Relaxed structures: InPO4

In InPO4, one In atom in 6 was replaced by Si, Ge or Tl. All runs used one cell of 36 atoms, in which the atoms and the lattice relaxed.

InPO4 (Cmcm), relaxed in r2SCAN+D3(BJ):
{"group": "Cmcm", "cell": {"a": 5.328, "b": 7.975, "c": 6.782}, "sites": [["In", "4a", 0, 0, 0], ["O", "8f", 0, 0.2556, 0.0597], ["O", "8g", 0.2391, 0.469, 0.25], ["P", "4c", 0, 0.3547, 0.25]]}

Si substituting for In in InPO4 (Cmcm), 1 in 6, relaxed in r2SCAN:
{"group": "P-1", "cell": {"a": 7.968, "b": 8.235, "c": 8.567, "alpha": 116.32, "beta": 90.2, "gamma": 118.75}, "sites": [["In", "1g", 0, 0.5, 0.5], ["In", "2i", 0.1737, 0.8431, 0.3388], ["In", "2i", 0.3153, 0.1662, 0.1656], ["O", "2i", 0.0216, 0.0923, 0.169], ["O", "2i", 0.0511, 0.4968, 0.7583], ["O", "2i", 0.0713, 0.1321, 0.6761], ["O", "2i", 0.1617, 0.8574, 0.6004], ["O", "2i", 0.2084, 0.8153, 0.0758], ["O", "2i", 0.2696, 0.5171, 0.441], ["O", "2i", 0.3039, 0.5388, 0.9783], ["O", "2i", 0.3265, 0.2111, 0.9091], ["O", "2i", 0.3679, 0.1912, 0.4397], ["O", "2i", 0.404, 0.7883, 0.847], ["O", "2i", 0.4112, 0.8081, 0.3516], ["O", "2i", 0.4751, 0.5172, 0.2213], ["P", "2i", 0.1266, 0.0249, 0.7506], ["P", "2i", 0.2481, 0.661, 0.9159], ["P", "2i", 0.4414, 0.6663, 0.3979], ["Si", "1e", 0.5, 0.5, 0]]}

Si substituting for In in InPO4 (Cmcm), 1 in 6, relaxed in PBEsol:
{"group": "P-1", "cell": {"a": 7.988, "b": 8.242, "c": 8.568, "alpha": 116.23, "beta": 90.13, "gamma": 118.84}, "sites": [["In", "1g", 0, 0.5, 0.5], ["In", "2i", 0.1737, 0.8433, 0.3392], ["In", "2i", 0.3173, 0.1672, 0.1663], ["O", "2i", 0.0253, 0.0944, 0.1694], ["O", "2i", 0.0503, 0.4968, 0.7582], ["O", "2i", 0.0724, 0.1339, 0.6757], ["O", "2i", 0.161, 0.8566, 0.6005], ["O", "2i", 0.2086, 0.8169, 0.0764], ["O", "2i", 0.2689, 0.5163, 0.4418], ["O", "2i", 0.304, 0.5392, 0.9791], ["O", "2i", 0.325, 0.2101, 0.9106], ["O", "2i", 0.3675, 0.1908, 0.4388], ["O", "2i", 0.4038, 0.7898, 0.8458], ["O", "2i", 0.4123, 0.8097, 0.3512], ["O", "2i", 0.4756, 0.517, 0.2215], ["P", "2i", 0.1245, 0.0242, 0.7506], ["P", "2i", 0.2484, 0.6616, 0.916], ["P", "2i", 0.4408, 0.6668, 0.3984], ["Si", "1e", 0.5, 0.5, 0]]}

Si substituting for In in InPO4 (Cmcm), 1 in 6, relaxed in r2SCAN+D3(BJ):
{"group": "P-1", "cell": {"a": 7.922, "b": 8.187, "c": 8.535, "alpha": 116.13, "beta": 90.32, "gamma": 118.61}, "sites": [["In", "1g", 0, 0.5, 0.5], ["In", "2i", 0.1742, 0.8438, 0.3392], ["In", "2i", 0.3146, 0.1655, 0.1647], ["O", "2i", 0.02, 0.0937, 0.1687], ["O", "2i", 0.0489, 0.4966, 0.758], ["O", "2i", 0.0728, 0.1323, 0.6756], ["O", "2i", 0.1638, 0.8567, 0.6004], ["O", "2i", 0.2063, 0.8153, 0.0756], ["O", "2i", 0.2704, 0.5167, 0.4415], ["O", "2i", 0.3019, 0.5376, 0.9785], ["O", "2i", 0.3282, 0.2108, 0.9093], ["O", "2i", 0.366, 0.1919, 0.4394], ["O", "2i", 0.4027, 0.789, 0.8465], ["O", "2i", 0.4134, 0.8091, 0.3513], ["O", "2i", 0.4761, 0.5165, 0.2212], ["P", "2i", 0.1281, 0.0242, 0.7505], ["P", "2i", 0.2466, 0.661, 0.9157], ["P", "2i", 0.4427, 0.6661, 0.3981], ["Si", "1e", 0.5, 0.5, 0]]}

Ge substituting for In in InPO4 (Cmcm), 1 in 6, spin-polarized, relaxed in r2SCAN:
{"group": "P-1", "cell": {"a": 8.005, "b": 8.289, "c": 8.622, "alpha": 116.19, "beta": 90.27, "gamma": 118.56}, "sites": [["Ge", "1e", 0.5, 0.5, 0], ["In", "1g", 0, 0.5, 0.5], ["In", "2i", 0.1685, 0.8361, 0.3353], ["In", "2i", 0.3316, 0.1669, 0.1656], ["O", "2i", 0.04, 0.5051, 0.7582], ["O", "2i", 0.0553, 0.1222, 0.1845], ["O", "2i", 0.0677, 0.1273, 0.6852], ["O", "2i", 0.1401, 0.8422, 0.5925], ["O", "2i", 0.1992, 0.8238, 0.0763], ["O", "2i", 0.2732, 0.5375, 0.4754], ["O", "2i", 0.2762, 0.5398, 0.9803], ["O", "2i", 0.3002, 0.1649, 0.9102], ["O", "2i", 0.37, 0.1771, 0.4254], ["O", "2i", 0.3937, 0.7928, 0.8522], ["O", "2i", 0.4022, 0.7955, 0.3536], ["O", "2i", 0.4709, 0.5072, 0.2533], ["P", "2i", 0.1058, 0.0031, 0.7506], ["P", "2i", 0.2344, 0.6655, 0.9168], ["P", "2i", 0.4369, 0.6661, 0.4144]]}

Ge substituting for In in InPO4 (Cmcm), 1 in 6, spin-polarized, relaxed in PBEsol:
{"group": "P-1", "cell": {"a": 8.025, "b": 8.304, "c": 8.627, "alpha": 116.22, "beta": 90.2, "gamma": 118.66}, "sites": [["Ge", "1e", 0.5, 0.5, 0], ["In", "1g", 0, 0.5, 0.5], ["In", "2i", 0.1685, 0.8359, 0.3351], ["In", "2i", 0.3316, 0.1672, 0.1657], ["O", "2i", 0.0395, 0.5047, 0.7576], ["O", "2i", 0.0556, 0.1225, 0.1836], ["O", "2i", 0.068, 0.1283, 0.6844], ["O", "2i", 0.1403, 0.8422, 0.5922], ["O", "2i", 0.1994, 0.8247, 0.0767], ["O", "2i", 0.2723, 0.5359, 0.4751], ["O", "2i", 0.2755, 0.539, 0.9808], ["O", "2i", 0.301, 0.1667, 0.9106], ["O", "2i", 0.3695, 0.1768, 0.4252], ["O", "2i", 0.3944, 0.7936, 0.8515], ["O", "2i", 0.4028, 0.797, 0.3533], ["O", "2i", 0.4709, 0.5073, 0.2519], ["P", "2i", 0.1051, 0.0035, 0.7505], ["P", "2i", 0.2351, 0.6656, 0.9168], ["P", "2i", 0.4362, 0.6663, 0.4142]]}

Ge substituting for In in InPO4 (Cmcm), 1 in 6, spin-polarized, relaxed in r2SCAN+D3(BJ):
{"group": "P-1", "cell": {"a": 7.952, "b": 8.25, "c": 8.593, "alpha": 116.06, "beta": 90.26, "gamma": 118.5}, "sites": [["Ge", "1e", 0.5, 0.5, 0], ["In", "1g", 0, 0.5, 0.5], ["In", "2i", 0.1686, 0.8362, 0.3354], ["In", "2i", 0.3314, 0.1668, 0.1655], ["O", "2i", 0.0376, 0.5051, 0.7582], ["O", "2i", 0.0537, 0.1227, 0.184], ["O", "2i", 0.0698, 0.1281, 0.6846], ["O", "2i", 0.1426, 0.8423, 0.5926], ["O", "2i", 0.1969, 0.8239, 0.0763], ["O", "2i", 0.274, 0.539, 0.9807], ["O", "2i", 0.2745, 0.5365, 0.4755], ["O", "2i", 0.3028, 0.1653, 0.9102], ["O", "2i", 0.3676, 0.1772, 0.4254], ["O", "2i", 0.3923, 0.7935, 0.8518], ["O", "2i", 0.4046, 0.7965, 0.3533], ["O", "2i", 0.4733, 0.5072, 0.2529], ["P", "2i", 0.1078, 0.0033, 0.7506], ["P", "2i", 0.2327, 0.6655, 0.9168], ["P", "2i", 0.4388, 0.666, 0.4143]]}

Ge substituting for In in InPO4 (Cmcm), 1 in 6, spin-polarized, relaxed in HSE06:
{"group": "P-1", "cell": {"a": 8.055, "b": 8.324, "c": 8.638, "alpha": 116.43, "beta": 90.25, "gamma": 118.64}, "sites": [["Ge", "1e", 0.5, 0.5, 0], ["In", "1g", 0, 0.5, 0.5], ["In", "2i", 0.1684, 0.836, 0.3352], ["In", "2i", 0.3319, 0.1672, 0.1657], ["O", "2i", 0.0438, 0.5052, 0.7583], ["O", "2i", 0.0582, 0.1209, 0.1853], ["O", "2i", 0.0638, 0.1258, 0.686], ["O", "2i", 0.136, 0.8421, 0.5925], ["O", "2i", 0.2029, 0.8238, 0.0763], ["O", "2i", 0.2706, 0.539, 0.4749], ["O", "2i", 0.28, 0.5413, 0.9795], ["O", "2i", 0.2961, 0.1645, 0.9102], ["O", "2i", 0.3739, 0.177, 0.4254], ["O", "2i", 0.3961, 0.7914, 0.853], ["O", "2i", 0.3981, 0.7939, 0.3543], ["O", "2i", 0.467, 0.5072, 0.2535], ["P", "2i", 0.1029, 0.0029, 0.7507], ["P", "2i", 0.237, 0.6656, 0.9169], ["P", "2i", 0.4341, 0.666, 0.4145]]}

Tl substituting for In in InPO4 (Cmcm), 1 in 6, relaxed in r2SCAN:
{"group": "P-1", "cell": {"a": 8.048, "b": 8.372, "c": 8.705, "alpha": 116.59, "beta": 90.32, "gamma": 118.34}, "sites": [["In", "1g", 0, 0.5, 0.5], ["In", "2i", 0.1653, 0.8316, 0.3326], ["In", "2i", 0.3337, 0.1654, 0.1674], ["O", "2i", 0.0369, 0.5087, 0.7575], ["O", "2i", 0.0638, 0.1321, 0.1914], ["O", "2i", 0.0657, 0.1247, 0.6899], ["O", "2i", 0.1321, 0.8371, 0.5877], ["O", "2i", 0.1952, 0.8258, 0.0763], ["O", "2i", 0.2568, 0.5362, 0.9811], ["O", "2i", 0.2755, 0.5473, 0.4867], ["O", "2i", 0.2905, 0.1459, 0.9081], ["O", "2i", 0.3715, 0.1697, 0.4209], ["O", "2i", 0.3928, 0.79, 0.8581], ["O", "2i", 0.3971, 0.7884, 0.3527], ["O", "2i", 0.4697, 0.505, 0.2669], ["P", "2i", 0.099, 0.9946, 0.749], ["P", "2i", 0.2282, 0.6663, 0.9174], ["P", "2i", 0.4351, 0.6672, 0.4206], ["Tl", "1e", 0.5, 0.5, 0]]}

Tl substituting for In in InPO4 (Cmcm), 1 in 6, relaxed in PBEsol:
{"group": "P-1", "cell": {"a": 8.069, "b": 8.382, "c": 8.711, "alpha": 116.62, "beta": 90.32, "gamma": 118.38}, "sites": [["In", "1g", 0, 0.5, 0.5], ["In", "2i", 0.1653, 0.8316, 0.3325], ["In", "2i", 0.3335, 0.1655, 0.1673], ["O", "2i", 0.0367, 0.5082, 0.7569], ["O", "2i", 0.0644, 0.1331, 0.1908], ["O", "2i", 0.0656, 0.1255, 0.6893], ["O", "2i", 0.1319, 0.8366, 0.5872], ["O", "2i", 0.1955, 0.8264, 0.0768], ["O", "2i", 0.2563, 0.5351, 0.9817], ["O", "2i", 0.2747, 0.5461, 0.4872], ["O", "2i", 0.2908, 0.1467, 0.9085], ["O", "2i", 0.3713, 0.1692, 0.4204], ["O", "2i", 0.3938, 0.7909, 0.8577], ["O", "2i", 0.3972, 0.7894, 0.3525], ["O", "2i", 0.4695, 0.5047, 0.2663], ["P", "2i", 0.098, 0.9947, 0.749], ["P", "2i", 0.2292, 0.6663, 0.9175], ["P", "2i", 0.434, 0.6672, 0.4206], ["Tl", "1e", 0.5, 0.5, 0]]}

Tl substituting for In in InPO4 (Cmcm), 1 in 6, relaxed in r2SCAN+D3(BJ):
{"group": "P-1", "cell": {"a": 7.992, "b": 8.335, "c": 8.677, "alpha": 116.49, "beta": 90.28, "gamma": 118.3}, "sites": [["In", "1g", 0, 0.5, 0.5], ["In", "2i", 0.1652, 0.8315, 0.3324], ["In", "2i", 0.3338, 0.1655, 0.1674], ["O", "2i", 0.0343, 0.5086, 0.7573], ["O", "2i", 0.0623, 0.1327, 0.1909], ["O", "2i", 0.0682, 0.1257, 0.6896], ["O", "2i", 0.1346, 0.8371, 0.5876], ["O", "2i", 0.1927, 0.8259, 0.0763], ["O", "2i", 0.2546, 0.5357, 0.9814], ["O", "2i", 0.2769, 0.5463, 0.4868], ["O", "2i", 0.2933, 0.1462, 0.9081], ["O", "2i", 0.3689, 0.1695, 0.421], ["O", "2i", 0.3911, 0.791, 0.8575], ["O", "2i", 0.3995, 0.7892, 0.3522], ["O", "2i", 0.4725, 0.5051, 0.2667], ["P", "2i", 0.101, 0.9948, 0.749], ["P", "2i", 0.2262, 0.6664, 0.9174], ["P", "2i", 0.4371, 0.6673, 0.4204], ["Tl", "1e", 0.5, 0.5, 0]]}

Tl substituting for In in InPO4 (Cmcm), 1 in 6, relaxed in HSE06:
{"group": "P-1", "cell": {"a": 8.1, "b": 8.4, "c": 8.72, "alpha": 116.79, "beta": 90.38, "gamma": 118.36}, "sites": [["In", "1g", 0, 0.5, 0.5], ["In", "2i", 0.1657, 0.8322, 0.3331], ["In", "2i", 0.3335, 0.1654, 0.1673], ["O", "2i", 0.0413, 0.5085, 0.7577], ["O", "2i", 0.0613, 0.123, 0.6904], ["O", "2i", 0.0662, 0.1306, 0.1919], ["O", "2i", 0.1285, 0.8372, 0.5881], ["O", "2i", 0.1996, 0.8256, 0.0764], ["O", "2i", 0.2627, 0.538, 0.9803], ["O", "2i", 0.2727, 0.5484, 0.4859], ["O", "2i", 0.2865, 0.1467, 0.9084], ["O", "2i", 0.3755, 0.1702, 0.421], ["O", "2i", 0.393, 0.7872, 0.3538], ["O", "2i", 0.3955, 0.7888, 0.8587], ["O", "2i", 0.4653, 0.5049, 0.2664], ["P", "2i", 0.0962, 0.9947, 0.7492], ["P", "2i", 0.2316, 0.6663, 0.9174], ["P", "2i", 0.4321, 0.6669, 0.4205], ["Tl", "1e", 0.5, 0.5, 0]]}
